Tetragonal Ta2NbCo2 from first principles

The starting structure is that of Be2Ta3 (P4/mbm), with Be replaced by Co, and the Ta on one of its sites replaced by Nb.

VASP relaxed the atoms and the lattice in PBE, with PBE PAW potentials (Co, Nb_pv, Ta_pv), a 520 eV cutoff, Gaussian smearing of 0.1 eV and 4×4×9 k-points along the computed cell's own vectors. The spins are collinear and spin–orbit coupling is left out, so no moment has an orbital part. An atom's moment is the part within a sphere round it, so the atoms' moments needn't add up to the cell's.

Computing times, on virtual CPUs of a shared Intel Xeon server
Method | k-points | Work | Runs | Total CPU time
PBE (VASP) | 4×4×9 | 1 cell of 10 atoms, relaxed | 8 | 6.6 h
A total includes any relaxation, mostly from another method's geometry, and further runs for band edges, spin states, other properties or references, whose cells and meshes can differ.

A machine-learned potential finds that the relaxed structure, once disturbed, distorts and gains about 45 meV per atom or more. The atoms moved far, or the cell changed much in shape, as it relaxed. So its bonds may not be those of the starting structure. The PBE formation energy is against the pure elements, each relaxed by the same method, and has no fitted corrections. In a test on known compounds, such values lay typically 0.05 eV per atom from measured enthalpies, and over 0.18 in one case of ten. It doesn't show whether the crystal is stable against other compounds.

The crystal is tetragonal, P4/mbm (No. 127), with a = 7.159 Å, c = 2.961 Å. These and the sites are of the conventional cell, and the computed one has 10 atoms.

Element | Site | Position | Spin moment in PBE (μB)
Co | 4g | 0.1266, 0.3734, 0 | 0.00
Nb | 2a | 0, 0, 0 | 0.00
Ta | 4h | 0.3308, 0.1692, 1/2 | 0.00

Net spin moment of the 10-atom cell: PBE gives 0.01 μB
Formation energy: PBE gives −0.095 eV/atom
Volume: PBE gives 15.18 Å³ per atom

In PBE the state given has no atom with a moment of 0.1 μB or more, and no gap or one of under 0.1 eV. Its spins started with sizes of 2.5 μB on Co. The crystal was first relaxed from a start with parallel spins, and two other patterns of signs were then tried at that geometry. Both ended with much the same moments as the first. An order that wasn't tried may lie lower. The relaxation kept the symmetry of the atoms and their starting spins. Any distortions of under 0.02 Å were then averaged out.